Pb2CdBr6 (P3m1)

This crystal was modelled from Pb2CdI6 (P3m1; itself made from PbI2 by substitution) by replacing I by Br.

How was it computed?
Structure relaxed by rev-vdW-DF2 in the program VASP. Also run on that structure: the hybrid PBE0@PBE (GPAW) and r2SCAN (GPAW). Relaxed separately: LDA (GPAW).

Computing times, on virtual CPUs of a shared server
Method | k-points | One run
rev-vdW-DF2 (VASP) | 8×8×2 | not given
LDA (GPAW) | 8×8×2 | 2.4 min on 2 CPUs
r2SCAN (GPAW) | 8×8×2 | 10 min on 6 CPUs
PBE0@PBE (GPAW) | 4×4×1 | 80 s on 2 CPUs
One run is the wall time to compute the 9-atom cell from scratch, at fixed geometry with those k-points, plus any analysis of its bands, orbitals and charges, which differs between methods.

Spin-orbit coupling is left out of the properties listed below, though the crystal holds Pb. The formation energy's elemental references include the Br2 molecule.

Where are the atoms?
The crystal is trigonal (P3m1). Its primitive cell in extended XYZ format, in Å:
9
Lattice="4.2405 0 0 -2.1203 3.6724 0 0 0 19.0584" pbc="T T T"
Cd 0 2.448 0.004
Br 2.12 1.224 8.035
Br 2.12 1.224 1.471
Br 0 2.448 11.019
Br 0 0 17.595
Br 0 0 4.449
Br 2.12 1.224 14.605
Pb 0 0 12.813
Pb 0 2.448 6.243

Cd has 6 Br at 2.85 Å; Pb has 6 Br at 3.03 to 3.04 Å.

What does the calculation predict?
Band gap (eV): rev-vdW-DF2 gives 2.19, PBE0@PBE gives 3.85, r2SCAN gives 2.76, LDA gives 2.06
Formation energy (eV/atom): rev-vdW-DF2 gives −1.105, LDA gives −1.122
Volume per atom (Å³): rev-vdW-DF2 gives 32.98, LDA gives 30.42
Bulk modulus (GPa): rev-vdW-DF2 gives 17
Harmonic-mean electron mass (m_e): LDA gives 0.316
Harmonic-mean hole mass (m_e): LDA gives 0.79
Shear modulus (GPa): rev-vdW-DF2 gives 7
Highest TO phonon at Γ (cm⁻¹): rev-vdW-DF2 gives 156

In rev-vdW-DF2 the gap is direct; the valence edge is mainly Br p.

What is known of its stability?
At 0 K, rev-vdW-DF2 finds no imaginary vibration at the zone centre.